Relaxed structures: InGaPSb

Biaxial strain was applied to InGaPSb in the (100) plane. Positive strain is tensile. Indices refer to the conventional cell of the ordered crystal (Pmm2). The atoms and the rest of the lattice relaxed, so that the only stress is the imposed one.

InGaPSb (Pmm2), -2.4% biaxial strain in the (100) plane, relaxed in PBEsol (VASP):
{"group": "Pmm2", "cell": {"a": 4.151, "b": 4.262, "c": 5.886}, "sites": [["Ga", "1d", 0.5, 0.5, 0.4724], ["In", "1a", 0, 0, 0.0244], ["P", "1c", 0.5, 0, 0.2708], ["Sb", "1b", 0, 0.5, 0.7325]]}

InGaPSb (Pmm2), -1.2% biaxial strain in the (100) plane, relaxed in PBEsol (VASP):
{"group": "Pmm2", "cell": {"a": 4.202, "b": 4.22, "c": 5.959}, "sites": [["Ga", "1d", 0.5, 0.5, 0.4744], ["In", "1a", 0, 0, 0.0263], ["P", "1c", 0.5, 0, 0.2686], ["Sb", "1b", 0, 0.5, 0.7307]]}

InGaPSb (Pmm2), +1.2% biaxial strain in the (100) plane, relaxed in PBEsol (VASP):
{"group": "Pmm2", "cell": {"a": 4.155, "b": 4.304, "c": 6.103}, "sites": [["Ga", "1d", 0.5, 0.5, 0.5225], ["In", "1a", 0, 0, 0.971], ["P", "1b", 0, 0.5, 0.7345], ["Sb", "1c", 0.5, 0, 0.272]]}

InGaPSb (Pmm2), +2.4% biaxial strain in the (100) plane, relaxed in PBEsol (VASP):
{"group": "Pmm2", "cell": {"a": 4.12, "b": 4.355, "c": 6.176}, "sites": [["Ga", "1d", 0.5, 0.5, 0.5213], ["In", "1a", 0, 0, 0.9694], ["P", "1b", 0, 0.5, 0.7357], ["Sb", "1c", 0.5, 0, 0.2736]]}

InGaPSb (Pmm2), +2.4% biaxial strain in the (100) plane, other dimensions held, relaxed in PBEsol (VASP):
{"group": "Pmm2", "cell": {"a": 4.186, "b": 4.355, "c": 6.176}, "sites": [["Ga", "1d", 0.5, 0.5, 0.522], ["In", "1a", 0, 0, 0.9712], ["P", "1b", 0, 0.5, 0.7349], ["Sb", "1c", 0.5, 0, 0.2719]]}
